CaLaNi2Si4 (Amm2)

The starting structure is a calculated one from the Open Quantum Materials Database.

We optimised the atoms and lattice with plane-wave r2SCAN, keeping the symmetry. For comparison we relaxed it with the hybrid HSE06, PBEsol and the machine-learned potential PET-OMat-S.

Computing times, on virtual CPUs of a shared AMD EPYC server
Method | k-points | One run
r2SCAN | 9×8×8 | 2.2 min on 1 CPU
PBEsol | 9×8×8 | 76 s on 1 CPU
r2SCAN+rVV10 | 9×8×8 | 79 s on 1 CPU
HSE06 | 7×7×7 | 76 s on 6 CPUs
HSE12 | 7×7×7 | 79 s on 6 CPUs
PET-OMat-S | n/a | under 1 s on 1 CPU
One run is the wall time to compute the 8-atom cell from scratch, at fixed geometry with those k-points, plus any analysis of its bands, orbitals and charges, which differs between methods.

The properties listed below are for a state with no moment on Ni. HSE06 tends to make a metal's bands too wide and its moments too large, so a GGA is often nearer to measurement. The density of states is a broadened average over interpolated bands, and can be 20% or more from the value at the Fermi level itself.

The crystal is orthorhombic (Amm2). Its primitive cell in fractional coordinates:
a, b, c = 4.007, 4.165, 8.591 Å; α, β, γ = 104.03°, 90°, 90°
Si 0 0.3586 0.7173
Si 0 0.6454 0.2908
Si 0.5 0.5634 0.1269
Si 0.5 0.8588 0.7176
Ca 0 0.9995 0.9989
Ni 0 0.7864 0.5729
Ni 0.5 0.4263 0.8525
La 0.5 0.2156 0.4311

Property | r2SCAN | HSE06 | PBEsol | PET-OMat-S
Formation energy (eV/atom) | −0.714 | −0.710 | −0.758 | −0.698
Volume per atom (Å³) | 17.39 | 17.28 | 16.98 | 17.50
Bulk modulus (GPa) | 107 | n/a | 110 | 99
Density of states at E_F (states/eV per atom) | 0.39 | 0.31 | 0.42 | n/a
Shear modulus (GPa) | 64 | n/a | 64 | 55
Debye temperature from elasticity (K) | 463 | n/a | 460 | 430
Highest phonon at Γ (cm⁻¹) | n/a | n/a | 397 | 384

It has no band gap in r2SCAN, and the states at the Fermi level are mainly Si p and Ni d. It has none in HSE06 or HSE12 either.

At 0 K, PBEsol finds no imaginary vibration at the zone centre.